Relaxed structures: Zr2Se

Biaxial strain was applied to Zr2Se in the (11-20) plane. Positive strain is tensile. The atoms and the rest of the lattice relaxed, so that the only stress is the imposed one.

Zr2Se (P63/mmc), relaxed in LDA (VASP):
{"group": "P6_3/mmc", "cell": {"a": 3.435, "c": 12.193}, "sites": [["Se", "2b", 0, 0, 0.25], ["Zr", "4f", "1/3", "2/3", 0.0965]]}

Zr2Se (P63/mmc), relaxed in TM (VASP):
{"group": "P6_3/mmc", "cell": {"a": 3.469, "c": 12.373}, "sites": [["Se", "2b", 0, 0, 0.25], ["Zr", "4f", "1/3", "2/3", 0.0966]]}

Zr2Se (P63/mmc), +0.5% biaxial strain in the (11-20) plane, relaxed in r2SCAN (our DFT code):
{"group": "Cmcm", "cell": {"a": 3.494, "b": 6.11, "c": 12.396}, "sites": [["Se", "4c", 0, 0.0019, 0.25], ["Zr", "8f", 0, 0.3342, 0.0963]]}

Zr2Se (P63/mmc), +0.5% biaxial strain in the (11-20) plane, relaxed in PBEsol (our DFT code):
{"group": "Cmcm", "cell": {"a": 3.439, "b": 6.015, "c": 12.325}, "sites": [["Se", "4c", 0, 0.0022, 0.25], ["Zr", "8f", 0, 0.3344, 0.0967]]}

Zr2Se (P63/mmc), +0.5% biaxial strain in the (11-20) plane, relaxed in LDA (VASP):
{"group": "Cmcm", "cell": {"a": 3.418, "b": 5.979, "c": 12.254}, "sites": [["Se", "4c", 0, 0.0023, 0.25], ["Zr", "8f", 0, 0.3344, 0.0965]]}

Zr2Se (P63/mmc), +0.5% biaxial strain in the (11-20) plane, relaxed in TM (VASP):
{"group": "Cmcm", "cell": {"a": 3.454, "b": 6.039, "c": 12.434}, "sites": [["Se", "4c", 0, 0.0022, 0.25], ["Zr", "8f", 0, 0.3344, 0.0965]]}

Zr2Se (P63/mmc), +0.5% biaxial strain in the (11-20) plane, relaxed in HSE06 (our DFT code):
{"group": "Cmcm", "cell": {"a": 3.472, "b": 6.074, "c": 12.35}, "sites": [["Se", "4c", 0, 0.002, 0.25], ["Zr", "8f", 0, 0.3343, 0.0966]]}

Zr2Se (P63/mmc), +1% biaxial strain in the (11-20) plane, relaxed in r2SCAN (our DFT code):
{"group": "Cmcm", "cell": {"a": 3.478, "b": 6.141, "c": 12.458}, "sites": [["Se", "4c", 0, 0.0037, 0.25], ["Zr", "8f", 0, 0.335, 0.0962]]}

Zr2Se (P63/mmc), +1% biaxial strain in the (11-20) plane, relaxed in PBEsol (our DFT code):
{"group": "Cmcm", "cell": {"a": 3.424, "b": 6.045, "c": 12.387}, "sites": [["Se", "4c", 0, 0.0042, 0.25], ["Zr", "8f", 0, 0.3353, 0.0966]]}

Zr2Se (P63/mmc), +1% biaxial strain in the (11-20) plane, relaxed in LDA (VASP):
{"group": "Cmcm", "cell": {"a": 3.402, "b": 6.009, "c": 12.315}, "sites": [["Se", "4c", 0, 0.0044, 0.25], ["Zr", "8f", 0, 0.3354, 0.0965]]}

Zr2Se (P63/mmc), +1% biaxial strain in the (11-20) plane, relaxed in TM (VASP):
{"group": "Cmcm", "cell": {"a": 3.439, "b": 6.069, "c": 12.496}, "sites": [["Se", "4c", 0, 0.0041, 0.25], ["Zr", "8f", 0, 0.3353, 0.0965]]}

Zr2Se (P63/mmc), +1% biaxial strain in the (11-20) plane, relaxed in HSE06 (our DFT code):
{"group": "Cmcm", "cell": {"a": 3.458, "b": 6.105, "c": 12.411}, "sites": [["Se", "4c", 0, 0.0036, 0.25], ["Zr", "8f", 0, 0.3351, 0.0965]]}

Zr2Se (P63/mmc), +1.5% biaxial strain in the (11-20) plane, relaxed in r2SCAN (our DFT code):
{"group": "Cmcm", "cell": {"a": 3.463, "b": 6.171, "c": 12.519}, "sites": [["Se", "4c", 0, 0.0053, 0.25], ["Zr", "8f", 0, 0.3358, 0.0961]]}

Zr2Se (P63/mmc), +1.5% biaxial strain in the (11-20) plane, relaxed in PBEsol (our DFT code):
{"group": "Cmcm", "cell": {"a": 3.409, "b": 6.075, "c": 12.448}, "sites": [["Se", "4c", 0, 0.0061, 0.25], ["Zr", "8f", 0, 0.3361, 0.0966]]}

Zr2Se (P63/mmc), +1.5% biaxial strain in the (11-20) plane, relaxed in LDA (VASP):
{"group": "Cmcm", "cell": {"a": 3.387, "b": 6.039, "c": 12.376}, "sites": [["Se", "4c", 0, 0.0064, 0.25], ["Zr", "8f", 0, 0.3362, 0.0964]]}

Zr2Se (P63/mmc), +1.5% biaxial strain in the (11-20) plane, relaxed in TM (VASP):
{"group": "Cmcm", "cell": {"a": 3.426, "b": 6.099, "c": 12.558}, "sites": [["Se", "4c", 0, 0.0059, 0.25], ["Zr", "8f", 0, 0.3362, 0.0965]]}

Zr2Se (P63/mmc), +1.5% biaxial strain in the (11-20) plane, relaxed in HSE06 (our DFT code):
{"group": "Cmcm", "cell": {"a": 3.446, "b": 6.135, "c": 12.473}, "sites": [["Se", "4c", 0, 0.0051, 0.25], ["Zr", "8f", 0, 0.3358, 0.0964]]}

Zr2Se (P63/mmc), +1.5% biaxial strain in the (11-20) plane, other dimensions held, relaxed in r2SCAN (our DFT code):
{"group": "Cmcm", "cell": {"a": 3.51, "b": 6.171, "c": 12.519}, "sites": [["Se", "4c", 0, 0.0027, 0.25], ["Zr", "8f", 0, 0.3346, 0.0962]]}

Zr2Se (P63/mmc), +1.5% biaxial strain in the (11-20) plane, other dimensions held, relaxed in PBEsol (our DFT code):
{"group": "Cmcm", "cell": {"a": 3.456, "b": 6.075, "c": 12.448}, "sites": [["Se", "4c", 0, 0.0031, 0.25], ["Zr", "8f", 0, 0.3348, 0.0967]]}

Zr2Se (P63/mmc), +1.5% biaxial strain in the (11-20) plane, other dimensions held, relaxed in LDA (VASP):
{"group": "Cmcm", "cell": {"a": 3.435, "b": 6.039, "c": 12.376}, "sites": [["Se", "4c", 0, 0.0032, 0.25], ["Zr", "8f", 0, 0.3348, 0.0966]]}

Zr2Se (P63/mmc), +1.5% biaxial strain in the (11-20) plane, other dimensions held, relaxed in TM (VASP):
{"group": "Cmcm", "cell": {"a": 3.469, "b": 6.099, "c": 12.558}, "sites": [["Se", "4c", 0, 0.0031, 0.25], ["Zr", "8f", 0, 0.3348, 0.0965]]}

Zr2Se (P63/mmc), +1.5% biaxial strain in the (11-20) plane, other dimensions held, relaxed in HSE06 (our DFT code):
{"group": "Cmcm", "cell": {"a": 3.49, "b": 6.135, "c": 12.473}, "sites": [["Se", "4c", 0, 0.0027, 0.25], ["Zr", "8f", 0, 0.3346, 0.0966]]}
